Relaxed structures: Al4SbAs2P

In Al4SbAs2P, every Al atom was replaced by Ga or In. Each began in the structure of Al4SbAs2P, and the atoms and the lattice relaxed within its symmetry.

Ga4SbAs2P (P-42m), held on the lattice of Al4SbAs2P, relaxed in PBEsol (Quantum ESPRESSO):
{"group": "P-42m", "cell": {"a": 5.743, "c": 5.739}, "sites": [["As", "2e", 0, 0.5, 0], ["Ga", "4n", 0.2371, 0.2371, 0.2467], ["P", "1c", 0, 0, 0.5], ["Sb", "1b", 0.5, 0.5, 0.5]]}
